Lu5Cr19C6 (Cmmm)

The starting structure is that of Lu5Ni19B6 (P6/mmm), with Ni replaced by Cr, and B replaced by C.

VASP relaxed the atoms and the lattice in PBE, with PBE PAW potentials (C, Cr_pv, Lu_3), a 520 eV cutoff, Gaussian smearing of 0.1 eV and 6×6×2 k-points along the computed cell's own vectors. The spins are collinear and spin–orbit coupling is left out, so no moment has an orbital part. An atom's moment is the part within a sphere round it, so the atoms' moments needn't add up to the cell's. In a test, such moments on V to Ni lay typically 0.2 to 0.4 μB from measured ordered moments. In a test, a search of spin orders like the one below ended with antiparallel spins for three in four known antiferromagnets, and with parallel ones for seven in eight ferromagnets.

Computing times, on virtual CPUs of a shared server
Method | k-points | Work | Runs | Total CPU time
PBE (VASP) | 6×6×2 | 1 cell of 30 atoms, relaxed | 9 | 32 h
A total includes any relaxation, mostly from another method's geometry, and further runs for band edges, spin states, other properties or references, whose cells and meshes can differ.

The PBE formation energy is against the pure elements, each relaxed by the same method, and has no fitted corrections. In a test on known compounds, such values lay typically 0.05 eV per atom from measured enthalpies, and over 0.18 in one case of ten.

The crystal is orthorhombic (Cmmm). Its 30-atom cell in JSON:
{"lattice_angstrom": [[5.0763, -0.0796, 0.0], [-2.6071, 4.5157, 0.0], [0.0, 0.0, 16.5578]], "species": ["C", "C", "C", "C", "C", "C", "Cr", "Cr", "Cr", "Cr", "Cr", "Cr", "Cr", "Cr", "Cr", "Cr", "Cr", "Cr", "Cr", "Cr", "Cr", "Cr", "Cr", "Cr", "Cr", "Lu", "Lu", "Lu", "Lu", "Lu"], "fractional": [[0.6522, 0.3261, 0.9103], [0.3478, 0.6739, 0.9103], [0.3478, 0.6739, 0.0897], [0.6522, 0.3261, 0.0897], [0.3521, 0.676, 0.5], [0.6479, 0.324, 0.5], [0.5, 0.0, 0.0], [0.5, 0.5, 0.0], [0.6659, 0.333, 0.2949], [0.3341, 0.667, 0.2949], [0.3341, 0.667, 0.7051], [0.6659, 0.333, 0.7051], [0.0, 0.5, 0.1743], [0.5, 0.0, 0.1761], [0.5, 0.5, 0.1761], [0.0, 0.5, 0.8257], [0.5, 0.0, 0.8239], [0.5, 0.5, 0.8239], [0.0, 0.5, 0.4156], [0.5, 0.0, 0.4133], [0.5, 0.5, 0.4133], [0.0, 0.5, 0.5844], [0.5, 0.0, 0.5867], [0.5, 0.5, 0.5867], [0.0, 0.5, 0.0], [0.0, 0.0, 0.7046], [0.0, 0.0, 0.2954], [0.0, 0.0, 0.9083], [0.0, 0.0, 0.0917], [0.0, 0.0, 0.5]]}

Spin moments in μB, in the same order of atoms:
PBE: −0.01 −0.01 −0.01 −0.01 −0.01 −0.01 1.24 1.24 0.01 0.01 0.01 0.01 0.51 −0.32 −0.32 0.51 −0.32 −0.32 −0.22 0.21 0.21 −0.22 0.21 0.21 −1.34 0.01 0.01 0.00 0.00 0.03

Net spin moment of the 30-atom cell: PBE gives 1.42 μB
Formation energy: PBE gives 0.073 eV/atom
Volume: PBE gives 12.54 Å³ per atom

In PBE the state given has antiparallel spins that don't cancel, and no gap or one of under 0.1 eV. Its spins started with sizes of 3 μB on some of the Cr. The crystal was first relaxed from a start with parallel spins, and one other pattern of signs was then tried at that geometry. That lay 5 meV per atom of Cr below the first state, so it was relaxed in its turn and is the one given. The first had parallel spins, with a net moment of 4.99 μB for this cell. So small a difference leaves the true order open. The relaxation kept the symmetry of the atoms and their starting spins. Any distortions of under 0.02 Å were then averaged out. The crystal started in the space group P6/mmm and ended in Cmmm. That change may belong to this one state at 0 K, and need not be seen in a sample.

As the formation energy is positive, the crystal is unstable against its elements in this method.